Relaxed structures: MoWB8

A uniaxial stress strained MoWB8 along [001]. Positive strain is tensile. Indices refer to the conventional cell of the ordered crystal (C2/m). The atoms and the rest of the lattice relaxed, so that the only stress is the imposed one.

MoWB8 (C2/m), -1.2% uniaxial strain along [001], relaxed in PBEsol (GPAW):
{"group": "C2/m", "cell": {"a": 7.619, "b": 2.956, "c": 7.508, "beta": 98.77}, "sites": [["B", "4i", 0.0778, 0, 0.7325], ["B", "4i", 0.0778, 0.5, 0.2313], ["B", "4i", 0.2325, 0, 0.578], ["B", "4i", 0.2326, 0.5, 0.0779], ["Mo", "2a", 0, 0, 0], ["W", "2d", 0, 0.5, 0.5]]}

MoWB8 (C2/m), +1.2% uniaxial strain along [001], relaxed in PBEsol (GPAW):
{"group": "C2/m", "cell": {"a": 7.581, "b": 2.943, "c": 7.69, "beta": 98.61}, "sites": [["B", "4i", 0.0779, 0, 0.7333], ["B", "4i", 0.0779, 0.5, 0.2324], ["B", "4i", 0.2322, 0, 0.5778], ["B", "4i", 0.2323, 0.5, 0.0781], ["Mo", "2a", 0, 0, 0], ["W", "2d", 0, 0.5, 0.5]]}

MoWB8 (C2/m), +2.4% uniaxial strain along [001], relaxed in PBEsol (GPAW):
{"group": "C2/m", "cell": {"a": 7.563, "b": 2.936, "c": 7.782, "beta": 98.52}, "sites": [["B", "4i", 0.078, 0, 0.7337], ["B", "4i", 0.0782, 0.5, 0.2329], ["B", "4i", 0.232, 0, 0.5778], ["B", "4i", 0.2322, 0.5, 0.0782], ["Mo", "2a", 0, 0, 0], ["W", "2d", 0, 0.5, 0.5]]}

MoWB8 (C2/m), +2.4% uniaxial strain along [001], other dimensions held, relaxed in PBEsol (GPAW):
{"group": "C2/m", "cell": {"a": 7.605, "b": 2.951, "c": 7.781, "beta": 98.9}, "sites": [["B", "4i", 0.0779, 0, 0.7335], ["B", "4i", 0.078, 0.5, 0.2327], ["B", "4i", 0.2321, 0, 0.5777], ["B", "4i", 0.2322, 0.5, 0.0781], ["Mo", "2a", 0, 0, 0], ["W", "2d", 0, 0.5, 0.5]]}
